Relaxed structures: CsKCuBrCl6

The K and Cs atoms of CsKCuBrCl6 were arranged in different patterns on the sites that they share. All patterns used one cell of 20 atoms with 4 of these sites, and the atoms and the lattice relaxed.

CsKCuBrCl6 (P42/mmc), unstable to distortion according to a learned potential, relaxed in PBEsol (VASP):
{"group": "P4_2/mmc", "cell": {"a": 7.39, "c": 10.397}, "sites": [["Br", "2d", 0, 0.5, 0.5], ["Cl", "4i", 0, 0.5, 0.2718], ["Cl", "8q", 0.2072, 0.2893, 0], ["Cs", "2f", 0.5, 0.5, 0.25], ["Cu", "2c", 0, 0.5, 0], ["K", "2e", 0, 0, 0.25]]}

CsKCuBrCl6 (P42/mmc), unstable to distortion according to a learned potential, relaxed in r2SCAN (VASP):
{"group": "P4_2/mmc", "cell": {"a": 7.509, "c": 10.532}, "sites": [["Br", "2d", 0, 0.5, 0.5], ["Cl", "4i", 0, 0.5, 0.2738], ["Cl", "8q", 0.2044, 0.2921, 0], ["Cs", "2f", 0.5, 0.5, 0.25], ["Cu", "2c", 0, 0.5, 0], ["K", "2e", 0, 0, 0.25]]}

CsKCuBrCl6 (P4/nmm), unstable to distortion according to a learned potential, relaxed in PBEsol (VASP):
{"group": "P4/nmm", "origin": 2, "cell": {"a": 7.384, "c": 10.386}, "sites": [["Br", "2c", 0.25, 0.25, 0.7434], ["Cl", "2c", 0.25, 0.25, 0.5135], ["Cl", "2c", 0.25, 0.25, 0.9705], ["Cl", "8j", 0.041, 0.041, 0.2382], ["Cs", "2b", 0.25, 0.75, 0.5], ["Cu", "2c", 0.25, 0.25, 0.2366], ["K", "2a", 0.25, 0.75, 0]]}

CsKCuBrCl6 (P4/nmm), unstable to distortion according to a learned potential, relaxed in r2SCAN (VASP):
{"group": "P4/nmm", "origin": 2, "cell": {"a": 7.498, "c": 10.512}, "sites": [["Br", "2c", 0.25, 0.25, 0.7378], ["Cl", "2c", 0.25, 0.25, 0.5088], ["Cl", "2c", 0.25, 0.25, 0.9624], ["Cl", "8j", 0.0437, 0.0437, 0.2315], ["Cs", "2b", 0.25, 0.75, 0.5], ["Cu", "2c", 0.25, 0.25, 0.229], ["K", "2a", 0.25, 0.75, 0]]}
